Crystal record: AgH4WNTe4 (I-4)

This crystal was derived from AgH4WNS4 (I-4) by replacing S by Te.

Method
The geometry is from HSE06+D3 (VASP, 520 eV cutoff) under symmetry constraints. Values from r2SCAN+D3(BJ) (VASP) follow a separate relaxation.

Computing times, on virtual CPUs of a shared AMD EPYC server
Method | k-points | One run
HSE06+D3 (VASP) | 3×3×3 | 5.2 min on 12 CPUs
r2SCAN+D3(BJ) (VASP) | 6×6×6 | 7.2 min on 2 CPUs
TASK (VASP) | 6×6×6 | 8.6 min on 1 CPU
mBJ (VASP) | 6×6×6 | 42 min on 1 CPU
DD-RSH-CAM (VASP) | 3×3×3 | 6 min on 8 CPUs
One run is the wall time to compute the 11-atom cell from scratch, at fixed geometry with those k-points, plus any analysis of its bands, orbitals and charges, which differs between methods. One run of DD-RSH-CAM (VASP) leaves out the run for its permittivity. Semilocal runs correct the energies, forces and stresses of HSE06+D3 (VASP) for a coarse k-mesh, and a single run's time leaves them out.

Spin-orbit coupling is left out of the properties listed below, though the crystal holds Te and W. Optical values are for the mean permittivity over polarisations, from direct transitions, broadened by 0.1 eV or more, and lack excitons, local fields and phonons. They have a k-mesh of their own (8×8×8), which can leave them a few per cent off. For HSE06+D3 they come from its own bands, often on a coarser mesh. The onset of absorption is not the band gap. In tests on known crystals, it was typically 23% too low in PBEsol and 8% too low in r2SCAN, but 9% too high with the hybrid HSE06. HSE06+D3 (VASP): In tests on layered crystals, this functional mostly had a layer's own lattice within 1%, but put the layers 2 to 3% too far apart. The HSE06+D3 k-mesh is coarse, which can put its gap about 0.05 eV off.

Structure
The crystal is tetragonal (I-4). Its primitive cell in JSON:
{"lattice_angstrom": [[-4.4139, 4.4139, 3.0597], [4.4139, -4.4139, 3.0597], [4.4139, 4.4139, -3.0597]], "species": ["H", "H", "H", "H", "N", "Te", "Te", "Te", "Te", "Ag", "W"], "fractional": [[0.6797, 0.0623, 0.4329], [0.7532, 0.3203, 0.3825], [0.6294, 0.2468, 0.5671], [0.9377, 0.3706, 0.6175], [0.75, 0.25, 0.5], [0.4022, 0.0689, 0.9067], [0.5045, 0.5978, 0.6667], [0.1622, 0.4955, 0.0933], [0.9311, 0.8378, 0.3333], [0.0, 0.0, 0.0], [0.5, 0.5, 0.0]]}

Properties
Property | Method and value
Band gap (eV) | HSE06+D3 gives 1.09, r2SCAN+D3(BJ) gives 0.69
Formation energy (eV/atom) | r2SCAN+D3(BJ) gives −0.131
Volume per atom (Å³) | HSE06+D3 gives 21.68, r2SCAN+D3(BJ) gives 21.62
Onset of strong absorption (10 per μm), in eV | HSE06+D3 gives 1.44, r2SCAN+D3(BJ) gives 1.08

In HSE06+D3 the gap is indirect. The machine-learned potential PET-OMAD-S+D3(BJ) disagrees on the volume per atom, giving 19.31 Å³. LDA in the program GPAW disagrees on the volume per atom, giving 19.74 Å³.

Stability
At 0 K, the machine-learned potential PET-OMAD-S+D3(BJ) finds it unstable, with imaginary vibration at the zone centre (down to 186i cm⁻¹).